Relaxed structures: Y3Sc2InN6

The outermost plane of Y on both faces of a (010) film of Y3Sc2InN6 was replaced by Al, Ga or La. The film has 12 atoms in its cell. They relaxed, at the in-plane lattice that an earlier step gave it.

A (010) film of Y3Sc2InN6, about 7 Å thick ({110} on the underlying tetragonal axes), relaxed in PBE (VASP):
12
Lattice="4.7282 0 0 0 4.7582 0 0 0 18.0378" pbc="T T F"
Y 2.364 0 6.611
N 0 0 6.663
N 2.364 2.379 6.699
Sc 0 2.379 6.818
In 0 0 9.019
N 2.364 0 9.019
N 0 2.379 9.019
Y 2.364 2.379 9.019
Sc 0 2.379 11.22
N 2.364 2.379 11.339
N 0 0 11.374
Y 2.364 0 11.427

A (010) film of Y3Sc2InN6, about 7 Å thick ({110} on the underlying tetragonal axes), with Al for the outermost Y, relaxed in PBE (VASP):
12
Lattice="4.7282 0 0 0 4.7582 0 0 0 17.7991" pbc="T T F"
N 2.364 2.379 6.622
N 0 0 6.677
Sc 0 2.379 6.679
Al 2.364 0 6.885
In 0 0 8.9
N 2.364 0 8.9
N 0 2.379 8.9
Y 2.364 2.379 8.9
Al 2.364 0 10.914
N 0 0 11.122
Sc 0 2.379 11.12
N 2.364 2.379 11.177

A (010) film of Y3Sc2InN6, about 7 Å thick ({110} on the underlying tetragonal axes), with Ga for the outermost Y, relaxed in PBE (VASP):
12
Lattice="4.7282 0 0 0 4.7582 0 0 0 17.7991" pbc="T T F"
N 2.364 2.379 6.592
N 0 0 6.662
Sc 0 2.379 6.669
Ga 2.364 0 6.762
In 0 0 8.9
N 2.364 0 8.9
N 0 2.379 8.9
Y 2.364 2.379 8.9
Ga 2.364 0 11.038
N 0 0 11.137
Sc 0 2.379 11.13
N 2.364 2.379 11.207

A (010) film of Y3Sc2InN6, about 7 Å thick ({110} on the underlying tetragonal axes), with La for the outermost Y, relaxed in PBE (VASP):
12
Lattice="4.7282 0 0 0 4.7582 0 0 0 17.7991" pbc="T T F"
La 2.364 0 6.089
N 0 0 6.553
N 2.364 2.379 6.555
Sc 0 2.379 6.762
In 0 0 8.9
N 2.364 0 8.9
N 0 2.379 8.9
Y 2.364 2.379 8.9
Sc 0 2.379 11.037
N 0 0 11.246
N 2.364 2.379 11.245
La 2.364 0 11.71
